Relaxed structures: TaOS

In TaOS, every Ta atom was replaced by V or Nb. Each began in the structure of TaOS, and the atoms and the lattice relaxed within its symmetry.

VOS (Pmn21), held on the lattice of TaOS, spin-polarized, relaxed in PBEsol (VASP):
{"group": "Pmn2_1", "cell": {"a": 3.097, "b": 5.64, "c": 5.246}, "sites": [["O", "2a", 0, 0.4574, 0.3097], ["S", "2a", 0, 0.075, 0.6537], ["V", "2a", 0, 0.6537, 0.0367]]}
